Relaxed structures: Ca4Pd2N

Films of Ca4Pd2N with (100) faces were cut to different thicknesses. Each has the bulk's composition, and bare surfaces. Indices refer to the conventional cell of the ordered crystal (I4/mmm). The in-plane lattice was held at the bulk's, and all atoms relaxed.

The (100) surface of Ca4Pd2N (I4/mmm), 4.7 Å film, relaxed in PBEsol:
14
Lattice="14.5691 0 0 0 4.6723 0 0 0 15.336" pbc="T T F"
Ca 0 0 6.37
Ca 7.285 0 6.398
N 7.285 2.336 6.67
Pd 1.941 2.336 6.828
Ca 4.884 2.336 6.805
Ca 9.685 2.336 6.805
Pd 12.629 2.336 6.828
Ca 2.401 0 8.531
Pd 5.344 0 8.508
Pd 9.225 0 8.508
Ca 12.168 0 8.531
N 0 0 8.666
Ca 0 2.336 8.938
Ca 7.285 2.336 8.966

The (100) surface of Ca4Pd2N (I4/mmm), 7.0 Å film, relaxed in PBEsol:
21
Lattice="14.5691 0 0 0 4.6723 0 0 0 17.6719" pbc="T T F"
Ca 7.285 0 6.31
Ca 0 0 6.489
N 7.285 2.336 6.494
Pd 1.991 2.336 6.777
Ca 4.851 2.336 6.818
Ca 9.718 2.336 6.818
Pd 12.578 2.336 6.777
N 0 0 8.836
Ca 2.405 0 8.836
Pd 5.384 0 8.836
Pd 9.185 0 8.836
Ca 12.164 0 8.836
Ca 0 2.336 8.836
Ca 7.285 2.336 8.836
Pd 1.991 2.336 10.895
Ca 4.851 2.336 10.854
Ca 9.718 2.336 10.854
Pd 12.578 2.336 10.895
Ca 0 0 11.183
N 7.285 2.336 11.178
Ca 7.285 0 11.362

The (100) surface of Ca4Pd2N (I4/mmm), 9.3 Å film, relaxed in PBEsol:
28
Lattice="14.5691 0 0 0 4.6723 0 0 0 20.0079" pbc="T T F"
Ca 7.285 0 6.303
Ca 0 0 6.494
N 7.285 2.336 6.485
Ca 4.874 2.336 6.803
Ca 9.695 2.336 6.803
Pd 1.996 2.336 6.878
Pd 12.573 2.336 6.878
Pd 5.339 0 8.699
Pd 9.23 0 8.699
N 0 0 8.802
Ca 2.426 0 8.838
Ca 12.143 0 8.838
Ca 7.285 2.336 8.831
Ca 0 2.336 8.905
Ca 7.285 0 11.102
Ca 0 0 11.177
Ca 4.859 2.336 11.17
N 7.285 2.336 11.206
Ca 9.71 2.336 11.17
Pd 1.946 2.336 11.309
Pd 12.623 2.336 11.309
Pd 5.288 0 13.13
Pd 9.281 0 13.13
Ca 2.41 0 13.205
Ca 12.159 0 13.205
N 0 0 13.523
Ca 7.285 2.336 13.514
Ca 0 2.336 13.705

The (100) surface of Ca4Pd2N (I4/mmm), 11.7 Å film, relaxed in PBEsol:
35
Lattice="14.5691 0 0 0 4.6723 0 0 0 22.3438" pbc="T T F"
Ca 7.285 0 6.32
Ca 0 0 6.49
N 7.285 2.336 6.49
Ca 4.87 2.336 6.831
Ca 9.699 2.336 6.831
Pd 2.005 2.336 6.857
Pd 12.564 2.336 6.857
N 0 0 8.784
Pd 5.34 0 8.757
Pd 9.229 0 8.757
Ca 7.285 2.336 8.837
Ca 2.419 0 8.856
Ca 12.151 0 8.856
Ca 0 2.336 8.89
Ca 0 0 11.172
Ca 7.285 0 11.172
Pd 1.982 2.336 11.172
Ca 4.854 2.336 11.172
N 7.285 2.336 11.172
Ca 9.715 2.336 11.172
Pd 12.587 2.336 11.172
Ca 2.419 0 13.488
Ca 12.151 0 13.488
Ca 0 2.336 13.453
Ca 7.285 2.336 13.507
N 0 0 13.56
Pd 5.34 0 13.587
Pd 9.229 0 13.587
Pd 2.005 2.336 15.487
Ca 4.87 2.336 15.513
Ca 9.699 2.336 15.513
Pd 12.564 2.336 15.487
Ca 0 0 15.854
N 7.285 2.336 15.854
Ca 7.285 0 16.024
